Relaxed structures: Ta2Ru

Films of Ta2Ru with (110) faces were cut to different thicknesses. Each has the bulk's composition, and bare surfaces. The in-plane lattice was held at the bulk's, and all atoms relaxed.

Ta2Ru (P4/mmm), relaxed in BEEF-vdW (VASP):
{"group": "P4/mmm", "cell": {"a": 3.218, "c": 9.74}, "sites": [["Ru", "2h", 0.5, 0.5, 0.1581], ["Ta", "1a", 0, 0, 0], ["Ta", "1d", 0.5, 0.5, 0.5], ["Ta", "2g", 0, 0, 0.3289]]}

Ta2Ru (P4/mmm), relaxed in r2SCAN+D3(BJ) (our DFT code):
{"group": "P4/mmm", "cell": {"a": 3.181, "c": 9.644}, "sites": [["Ru", "2h", 0.5, 0.5, 0.1581], ["Ta", "1a", 0, 0, 0], ["Ta", "1d", 0.5, 0.5, 0.5], ["Ta", "2g", 0, 0, 0.3294]]}

The (110) surface of Ta2Ru (P4/mmm), 4.5 Å film, relaxed in r2SCAN (our DFT code):
12
Lattice="9.6843 0 0 0 4.5161 0 0 0 15.248" pbc="T T F"
Ta 4.842 0 6.508
Ta 0 2.258 6.536
Ta 3.142 2.258 6.558
Ta 6.542 2.258 6.558
Ru 1.57 0 6.693
Ru 8.114 0 6.693
Ru 1.57 2.258 8.555
Ru 8.114 2.258 8.555
Ta 0 0 8.712
Ta 3.142 0 8.69
Ta 6.542 0 8.69
Ta 4.842 2.258 8.74

The (110) surface of Ta2Ru (P4/mmm), 4.5 Å film, relaxed in PBEsol (our DFT code):
12
Lattice="9.6099 0 0 0 4.4961 0 0 0 15.248" pbc="T T F"
Ta 4.805 0 6.536
Ta 0 2.248 6.534
Ta 3.119 2.248 6.557
Ta 6.491 2.248 6.557
Ru 1.559 0 6.701
Ru 8.051 0 6.701
Ru 1.559 2.248 8.547
Ru 8.051 2.248 8.547
Ta 0 0 8.714
Ta 3.119 0 8.691
Ta 6.491 0 8.691
Ta 4.805 2.248 8.712

The (110) surface of Ta2Ru (P4/mmm), 4.5 Å film, relaxed in BEEF-vdW (VASP):
12
Lattice="9.7403 0 0 0 4.5503 0 0 0 15.248" pbc="T T F"
Ta 4.87 0 6.507
Ta 0 2.275 6.538
Ta 3.173 2.275 6.555
Ta 6.568 2.275 6.555
Ru 1.579 0 6.675
Ru 8.161 0 6.675
Ru 1.579 2.275 8.573
Ru 8.161 2.275 8.573
Ta 0 0 8.71
Ta 3.173 0 8.693
Ta 6.568 0 8.693
Ta 4.87 2.275 8.741

The (110) surface of Ta2Ru (P4/mmm), 4.5 Å film, relaxed in r2SCAN+D3(BJ) (our DFT code):
12
Lattice="9.6438 0 0 0 4.4981 0 0 0 15.248" pbc="T T F"
Ta 4.822 0 6.5
Ta 0 2.249 6.525
Ta 3.131 2.249 6.551
Ta 6.513 2.249 6.551
Ru 1.565 0 6.691
Ru 8.079 0 6.691
Ru 1.565 2.249 8.557
Ru 8.079 2.249 8.557
Ta 0 0 8.723
Ta 3.131 0 8.697
Ta 6.513 0 8.697
Ta 4.822 2.249 8.748

The (110) surface of Ta2Ru (P4/mmm), 6.7 Å film, relaxed in r2SCAN (our DFT code):
18
Lattice="9.6843 0 0 0 4.5161 0 0 0 17.4961" pbc="T T F"
Ta 4.842 0 6.432
Ta 0 2.258 6.489
Ta 3.121 2.258 6.518
Ta 6.563 2.258 6.518
Ru 1.572 0 6.702
Ru 8.112 0 6.702
Ta 0 0 8.748
Ta 3.183 0 8.748
Ta 6.502 0 8.748
Ru 1.536 2.258 8.748
Ta 4.842 2.258 8.748
Ru 8.149 2.258 8.748
Ru 1.572 0 10.794
Ru 8.112 0 10.794
Ta 0 2.258 11.007
Ta 3.121 2.258 10.978
Ta 6.563 2.258 10.978
Ta 4.842 0 11.064

The (110) surface of Ta2Ru (P4/mmm), 6.7 Å film, relaxed in PBEsol (our DFT code):
18
Lattice="9.6099 0 0 0 4.4961 0 0 0 17.4961" pbc="T T F"
Ta 4.805 0 6.444
Ta 0 2.248 6.505
Ta 3.101 2.248 6.535
Ta 6.509 2.248 6.535
Ru 1.563 0 6.706
Ru 8.047 0 6.706
Ta 0 0 8.748
Ta 3.163 0 8.748
Ta 6.447 0 8.748
Ru 1.524 2.248 8.748
Ta 4.805 2.248 8.748
Ru 8.085 2.248 8.748
Ru 1.563 0 10.79
Ru 8.047 0 10.79
Ta 0 2.248 10.991
Ta 3.101 2.248 10.961
Ta 6.509 2.248 10.961
Ta 4.805 0 11.052

The (110) surface of Ta2Ru (P4/mmm), 6.7 Å film, relaxed in BEEF-vdW (VASP):
18
Lattice="9.7403 0 0 0 4.5503 0 0 0 17.4961" pbc="T T F"
Ta 4.87 0 6.419
Ta 0 2.275 6.485
Ta 3.15 2.275 6.511
Ta 6.59 2.275 6.511
Ru 1.581 0 6.671
Ru 8.16 0 6.671
Ta 0 0 8.748
Ta 3.205 0 8.748
Ta 6.535 0 8.748
Ru 1.543 2.275 8.748
Ta 4.87 2.275 8.748
Ru 8.197 2.275 8.748
Ru 1.581 0 10.825
Ru 8.16 0 10.825
Ta 0 2.275 11.011
Ta 3.15 2.275 10.985
Ta 6.59 2.275 10.985
Ta 4.87 0 11.077

The (110) surface of Ta2Ru (P4/mmm), 6.7 Å film, relaxed in r2SCAN+D3(BJ) (our DFT code):
18
Lattice="9.6438 0 0 0 4.4981 0 0 0 17.4961" pbc="T T F"
Ta 4.822 0 6.427
Ta 0 2.249 6.481
Ta 3.109 2.249 6.512
Ta 6.535 2.249 6.512
Ru 1.566 0 6.699
Ru 8.077 0 6.699
Ta 0 0 8.748
Ta 3.171 0 8.748
Ta 6.472 0 8.748
Ru 1.531 2.249 8.748
Ta 4.822 2.249 8.748
Ru 8.113 2.249 8.748
Ru 1.566 0 10.797
Ru 8.077 0 10.797
Ta 0 2.249 11.015
Ta 3.109 2.249 10.984
Ta 6.535 2.249 10.984
Ta 4.822 0 11.069

The (110) surface of Ta2Ru (P4/mmm), 9.0 Å film, relaxed in BEEF-vdW (VASP):
24
Lattice="9.7403 0 0 0 4.5503 0 0 0 19.7441" pbc="T T F"
Ta 4.87 0 6.405
Ta 0 2.275 6.469
Ta 3.142 2.275 6.503
Ta 6.598 2.275 6.503
Ru 1.562 0 6.663
Ru 8.178 0 6.663
Ta 0 0 8.717
Ta 3.196 0 8.708
Ta 6.545 0 8.708
Ta 4.87 2.275 8.714
Ru 1.55 2.275 8.754
Ru 8.19 2.275 8.754
Ru 1.55 0 10.991
Ta 4.87 0 11.031
Ru 8.19 0 10.991
Ta 0 2.275 11.027
Ta 3.196 2.275 11.036
Ta 6.545 2.275 11.036
Ru 1.562 2.275 13.082
Ru 8.178 2.275 13.082
Ta 3.142 0 13.241
Ta 6.598 0 13.241
Ta 0 0 13.275
Ta 4.87 2.275 13.339

The (110) surface of Ta2Ru (P4/mmm), 9.0 Å film, relaxed in r2SCAN+D3(BJ) (our DFT code):
24
Lattice="9.6438 0 0 0 4.4981 0 0 0 19.7441" pbc="T T F"
Ta 4.822 0 6.416
Ta 0 2.249 6.482
Ta 3.106 2.249 6.518
Ta 6.538 2.249 6.518
Ru 1.549 0 6.705
Ru 8.094 0 6.705
Ta 0 0 8.732
Ta 3.163 0 8.72
Ta 6.481 0 8.72
Ta 4.822 2.249 8.716
Ru 1.536 2.249 8.764
Ru 8.108 2.249 8.764
Ru 1.536 0 10.98
Ta 4.822 0 11.028
Ru 8.108 0 10.98
Ta 0 2.249 11.012
Ta 3.163 2.249 11.024
Ta 6.481 2.249 11.024
Ru 1.549 2.249 13.039
Ru 8.094 2.249 13.039
Ta 3.106 0 13.226
Ta 6.538 0 13.226
Ta 0 0 13.262
Ta 4.822 2.249 13.328
